Tetragonal TiWCu from first principles

The starting structure is a calculated one from the Alexandria database (agm005692973).

Method
Structure relaxed by r2SCAN in our DFT code. Relaxed separately: PBEsol (our DFT code).

Computing times, on virtual CPUs of a shared AMD EPYC server
Method | k-points | One run
r2SCAN (our DFT code) | 11×11×4 | 49 s on 1 CPU
PBEsol (our DFT code) | 11×11×4 | 24 s on 1 CPU
SCAN (VASP) | 11×11×4 | not given
HSE06 (our DFT code) | 9×9×3 | 58 s on 2 CPUs
HISS+SOC (our DFT code) | 9×9×3 | 3.8 min on 8 CPUs
PBEsol+DMFT (w2dynamics) | 16×16×6 | not given
One run is the wall time to compute the 6-atom cell from scratch, at fixed geometry with those k-points, plus any analysis of its bands, orbitals and charges, which differs between methods. DMFT's k-points and times are for primitive cells, which can have fewer atoms, and one run covers its bands and all the iterations of its loop.

The plasma energy is the unscreened one, from the bands' slopes on the Fermi surface, which was sampled on a fine grid of its own, and not on the k-mesh. It is not the plasmon's energy, which is shifted by transitions between bands. Among metals that have been measured, Drude fits to optical data mostly come within 10% of such values for simple and noble metals. They are up to about 40% lower for transition metals and their compounds, and lower still for strongly correlated ones. The mean over directions is a root mean square. Spin-orbit coupling can matter with W: in tests on metals with 5d elements, it lowered the plasma energy by 5% typically and 17% at most. The resistivity is only the part that phonons cause in a perfect, ordered crystal, by the Boltzmann equation with harmonic phonons and no thermal expansion. In tests, half of 74 compounds measured 1.1 to 2 times r2SCAN's value, or 1.2 to 2.1 times PBEsol's, in part from their defects. A quarter measured more, carbides often several times as much, and a few about a third less than was computed. Spin-orbit coupling is left out, and can matter with W: in tests with Ta, W, Re, Ir and Pt, leaving it out put the resistivity 4 to 36% low. The mean over directions is the inverse of the mean conductivity, and is near a polycrystal's value.

Structure
{"space_group": "P4/nmm (No. 129, origin choice 1)", "abc_angstrom": [3.145, 3.145, 8.841], "angles": [90, 90, 90], "sites": [["Ti", "2c", 0.5, 0, 0.2312], ["Cu", "2c", 0, 0.5, 0.0718], ["W", "2c", 0, 0.5, 0.4134]]}

Stability
At 0 K, r2SCAN finds no imaginary vibration in a supercell of 192 atoms.

Properties
Property | r2SCAN | PBEsol
Formation energy (eV/atom) | −0.131 | −0.137
Volume per atom (Å³) | 14.58 | 14.31
Resistivity from phonons at 300 K (mean over directions), in μΩ cm | 14.0 | 13.1
Drude plasma energy (mean over directions), in eV | 4.43 | 4.53

It has no band gap in r2SCAN, and the states at the Fermi level are mainly Ti d and W d. It has none in HSE06 or HISS+SOC either. Local-orbital vdW-DF2 in the program SIESTA disagrees on the volume per atom, giving 15.73 Å³. Dynamical mean-field theory (PBEsol+DMFT in w2dynamics; U = 3.7 eV and J = 0.57 eV on Ti d) describes the paramagnet at 600 K. Such results depend on U and J. The paramagnet is a Fermi liquid. It has a mass enhancement of 1.1 and no large unscreened d moment.